Relaxed structures: AgSb2

In AgSb2, every Sb atom was replaced by N or Bi. Each began in the structure of AgSb2, and the atoms and the lattice relaxed within its symmetry.

AgBi2 (P21/c), held on the lattice of AgSb2, relaxed in PBEsol:
{"group": "P2_1/c", "cell": {"a": 6.846, "b": 5.915, "c": 9.204, "beta": 112.31}, "sites": [["Ag", "4e", 0.0072, 0.6416, 0.6273], ["Bi", "4e", 0.263, 0.1933, 0.6933], ["Bi", "4e", 0.2759, 0.7121, 0.96]]}
